Relaxed structures: Zr7TaC4N4

One point defect at a time was put into Zr7TaC4N4: C vacancy (site 3 of 4); N vacancy (site 3 of 4); O interstitial. The perfect cell has 32 atoms. Its lattice was held, and the atoms relaxed.

A neutral C vacancy (site 3 of 4) in Zr7TaC4N4 (Pm), 32-atom cell, relaxed in r2SCAN:
31
Lattice="0 -6.4274 0 -7.7974 0 0.0145 0.057 3.2137 -7.8639" pbc="T T T"
N 0.055 -3.214 -7.852
N -7.657 0 -7.705
Zr -6.132 -1.65 -7.54
Zr -6.132 1.65 -7.54
Zr -3.52 -3.214 -6.205
Zr -3.412 0 -6.197
C -5.84 -3.214 -5.887
C -1.803 -1.597 -5.91
C -1.803 1.597 -5.91
Ta -0.24 -3.214 -5.613
Ta -0.342 0 -5.649
Zr -5.49 -1.637 -4.18
Zr -5.49 1.637 -4.18
N -7.762 -1.608 -3.959
C -3.967 0 -4.006
N -7.762 1.608 -3.959
C -3.888 -3.214 -3.884
Zr -2.242 -4.815 -3.612
Zr -2.242 -1.612 -3.612
Zr -7.483 -3.214 -2.28
Zr -7.488 0 -2.331
C -1.952 0 -1.978
N -5.875 -4.815 -1.937
C -1.911 -3.214 -1.921
N -5.875 -1.613 -1.937
Zr -4.222 -3.214 -1.581
Zr -4.236 0 -1.623
Zr -1.632 -4.833 -0.359
Zr -1.632 -1.594 -0.359
N -3.918 -4.814 0.004
N -3.918 -1.613 0.004

A neutral C vacancy (site 3 of 4) in Zr7TaC4N4 (Pm), 32-atom cell, relaxed in PBEsol:
31
Lattice="0 -6.3853 0 -7.7395 0 0.0292 0.0715 3.1926 -7.7908" pbc="T T T"
N 0.072 -3.193 -7.781
N -7.591 0 -7.626
Zr -6.072 -1.635 -7.462
Zr -6.072 1.635 -7.462
Zr -3.482 -3.193 -6.144
Zr -3.378 0 -6.137
C -1.782 -1.588 -5.85
C -1.782 1.588 -5.85
C -5.781 -3.193 -5.817
Ta -0.227 -3.193 -5.555
Ta -0.327 0 -5.587
Zr -5.441 -1.622 -4.128
Zr -5.441 1.622 -4.128
C -3.92 0 -3.953
N -7.698 -1.596 -3.914
N -7.698 1.596 -3.914
C -3.85 -3.193 -3.84
Zr -2.218 -4.785 -3.573
Zr -2.218 -1.6 -3.573
Zr -7.422 0 -2.292
Zr -7.422 -3.193 -2.245
C -1.936 0 -1.959
N -5.826 -4.785 -1.908
C -1.902 -3.193 -1.909
N -5.826 -1.601 -1.908
Zr -4.195 -3.193 -1.558
Zr -4.199 0 -1.596
Zr -1.618 -4.799 -0.35
Zr -1.618 -1.586 -0.35
N -3.889 -4.782 0.014
N -3.889 -1.603 0.014

A neutral N vacancy (site 3 of 4) in Zr7TaC4N4 (Pm), 32-atom cell, relaxed in r2SCAN:
31
Lattice="0 -6.4274 0 -7.7974 0 0.0145 0.057 3.2137 -7.8639" pbc="T T T"
N 0.053 -3.209 -7.836
N 0.053 -0.004 -7.836
N -3.838 1.607 -7.829
Zr -6.101 -1.607 -7.495
Zr -6.093 1.607 -7.448
Zr -3.501 -3.212 -6.201
Zr -3.501 -0.001 -6.201
C -5.85 -3.217 -5.887
C -1.825 -1.607 -5.932
C -5.85 0.003 -5.887
C -1.675 1.607 -5.824
Ta -0.287 -3.129 -5.697
Ta -0.287 -0.085 -5.697
Zr -5.519 -1.607 -4.242
Zr -5.457 1.607 -4.207
N -7.765 -1.607 -3.956
C -3.886 -3.227 -3.909
C -3.886 0.013 -3.909
Zr -2.284 -4.821 -3.631
Zr -2.229 -1.607 -3.619
Zr -7.476 -3.155 -2.234
Zr -7.476 -0.059 -2.234
N -5.951 -4.821 -1.997
C -1.94 -3.213 -1.948
N -5.848 -1.607 -1.916
C -1.94 -0.001 -1.948
Zr -4.23 -3.208 -1.613
Zr -4.23 -0.005 -1.613
Zr -1.662 -4.821 -0.39
Zr -1.626 -1.607 -0.328
N -3.92 -4.821 -0.026

A neutral N vacancy (site 3 of 4) in Zr7TaC4N4 (Pm), 32-atom cell, relaxed in PBEsol:
31
Lattice="0 -6.3853 0 -7.7395 0 0.0292 0.0715 3.1926 -7.7908" pbc="T T T"
N 0.066 -3.188 -7.764
N 0.066 -0.005 -7.764
N -3.797 1.596 -7.751
Zr -6.039 -1.596 -7.421
Zr -6.04 1.596 -7.376
Zr -3.462 -3.192 -6.144
Zr -3.462 0 -6.144
C -1.8 -1.596 -5.873
C -5.787 -3.194 -5.816
C -5.787 0.001 -5.816
C -1.664 1.596 -5.768
Ta -0.27 -3.117 -5.635
Ta -0.27 -0.076 -5.635
Zr -5.47 -1.596 -4.184
Zr -5.413 1.596 -4.156
C -3.847 -3.206 -3.866
N -7.702 -1.596 -3.909
C -3.847 0.013 -3.866
Zr -2.26 -4.789 -3.592
Zr -2.204 -1.596 -3.584
Zr -7.41 -3.136 -2.2
Zr -7.41 -0.057 -2.2
N -5.903 -4.789 -1.967
C -1.927 -3.191 -1.934
N -5.804 -1.596 -1.887
C -1.927 -0.001 -1.934
Zr -4.201 -3.189 -1.585
Zr -4.201 -0.004 -1.585
Zr -1.642 -4.789 -0.377
Zr -1.617 -1.596 -0.322
N -3.888 -4.789 -0.011

A neutral O interstitial in Zr7TaC4N4 (Pm), 32-atom cell, relaxed in r2SCAN:
33
Lattice="0 -6.4274 0 -7.7974 0 0.0145 0.057 3.2137 -7.8639" pbc="T T T"
N -3.823 -1.607 -7.835
Zr -6.128 -1.607 -7.505
Zr -6.09 1.607 -7.478
Zr -3.453 -3.176 -6.185
Zr -3.453 -0.038 -6.185
O -4.581 1.607 -5.976
C -6.037 -3.047 -5.874
C -1.725 -1.607 -5.923
C -6.037 -0.167 -5.874
C -1.779 1.607 -5.932
Ta -0.283 -3.215 -5.579
Ta -0.283 0.001 -5.579
Zr -5.526 -1.607 -4.214
Zr -5.522 1.607 -4.198
C -3.89 -3.199 -3.892
N 0.023 -1.607 -3.924
C -3.89 -0.014 -3.892
N -7.754 1.607 -3.938
Zr -2.207 -4.821 -3.585
Zr -2.233 -1.607 -3.614
Zr -7.491 -3.222 -2.287
Zr -7.491 0.009 -2.287
C -1.928 -3.212 -1.97
C -1.928 -0.001 -1.97
N -5.873 -4.821 -1.912
N -5.923 -1.607 -1.891
Zr -4.214 -3.225 -1.633
Zr -4.214 0.012 -1.633
Zr -1.611 -4.821 -0.365
Zr -1.63 -1.607 -0.368
N -3.806 -1.607 -0.278
N -7.79 -3.185 0.014
N -7.79 -0.028 0.014

A neutral O interstitial in Zr7TaC4N4 (Pm), 32-atom cell, relaxed in PBEsol:
33
Lattice="0 -6.3853 0 -7.7395 0 0.0292 0.0715 3.1926 -7.7908" pbc="T T T"
N -3.779 -1.596 -7.76
N -7.661 0.025 -7.755
N -7.661 3.168 -7.755
Zr -6.067 -1.596 -7.43
Zr -6.035 1.596 -7.405
Zr -3.417 -3.157 -6.139
Zr -3.417 -0.035 -6.139
C -1.718 -1.596 -5.864
O -4.551 1.596 -5.902
C -1.76 1.596 -5.869
C -5.956 -3.035 -5.805
C -5.956 -0.158 -5.805
Ta -0.267 -3.19 -5.527
Ta -0.267 -0.003 -5.527
Zr -5.471 -1.596 -4.155
Zr -5.484 1.596 -4.134
N 0.03 -1.596 -3.9
N -7.694 1.596 -3.888
C -3.846 -3.181 -3.85
C -3.846 -0.011 -3.85
Zr -2.185 -4.789 -3.554
Zr -2.21 -1.596 -3.579
Zr -7.43 -3.198 -2.253
Zr -7.43 0.005 -2.253
C -1.917 -3.192 -1.953
C -1.917 -0.001 -1.953
N -5.829 -4.789 -1.88
N -5.866 -1.596 -1.866
Zr -4.186 -3.202 -1.604
Zr -4.186 0.009 -1.604
Zr -1.599 -4.789 -0.357
Zr -1.612 -1.596 -0.358
N -3.78 -1.596 -0.241
